Relaxed structures: Ge5Si3

A uniaxial stress strained Ge5Si3 along [1-100]. Positive strain is tensile. The atoms and the rest of the lattice relaxed, so that the only stress is the imposed one.

Ge5Si3 (P3m1), +1.2% uniaxial strain along [1-100], relaxed in PBEsol:
{"group": "Cm", "cell": {"a": 6.895, "b": 3.922, "c": 12.888, "beta": 90.01}, "sites": [["Ge", "2a", 0, 0, 0.4105], ["Ge", "2a", 0, 0, 0.9073], ["Ge", "2a", 0.1682, 0.5, 0.8412], ["Ge", "2a", 0.3317, 0, 0.1533], ["Ge", "2a", 0.3318, 0, 0.3449], ["Si", "2a", 0.0002, 0, 0.5966], ["Si", "2a", 0.1682, 0.5, 0.6534], ["Si", "2a", 0.4998, 0.5, 0.0928]]}

Ge5Si3 (P3m1), +2.4% uniaxial strain along [1-100], relaxed in PBEsol:
{"group": "Cm", "cell": {"a": 6.977, "b": 3.911, "c": 12.864, "beta": 90.01}, "sites": [["Ge", "2a", 0.0002, 0, 0.4104], ["Ge", "2a", 0.1697, 0.5, 0.8414], ["Ge", "2a", 0.3302, 0, 0.153], ["Ge", "2a", 0.3303, 0, 0.3451], ["Ge", "2a", 0.4999, 0.5, 0.9071], ["Si", "2a", 0.0004, 0, 0.5968], ["Si", "2a", 0.1696, 0.5, 0.6532], ["Si", "2a", 0.4997, 0.5, 0.0929]]}

Ge5Si3 (P3m1), +3.6% uniaxial strain along [1-100], relaxed in PBEsol:
{"group": "Cm", "cell": {"a": 7.058, "b": 3.901, "c": 12.843, "beta": 90.02}, "sites": [["Ge", "2a", 0.0002, 0, 0.4102], ["Ge", "2a", 0.171, 0.5, 0.8416], ["Ge", "2a", 0.3288, 0, 0.1528], ["Ge", "2a", 0.3291, 0, 0.3454], ["Ge", "2a", 0.4999, 0.5, 0.9069], ["Si", "2a", 0.0007, 0, 0.597], ["Si", "2a", 0.1708, 0.5, 0.653], ["Si", "2a", 0.4994, 0.5, 0.0931]]}

Ge5Si3 (P3m1), +3.6% uniaxial strain along [1-100], other dimensions held, relaxed in PBEsol:
{"group": "Cm", "cell": {"a": 7.058, "b": 3.934, "c": 12.908, "beta": 90.0}, "sites": [["Ge", "2a", 0.0002, 0, 0.4102], ["Ge", "2a", 0.1701, 0.5, 0.8416], ["Ge", "2a", 0.3297, 0, 0.1529], ["Ge", "2a", 0.3299, 0, 0.3454], ["Ge", "2a", 0.4999, 0.5, 0.9069], ["Si", "2a", 0.0006, 0, 0.5969], ["Si", "2a", 0.17, 0.5, 0.6531], ["Si", "2a", 0.4995, 0.5, 0.093]]}
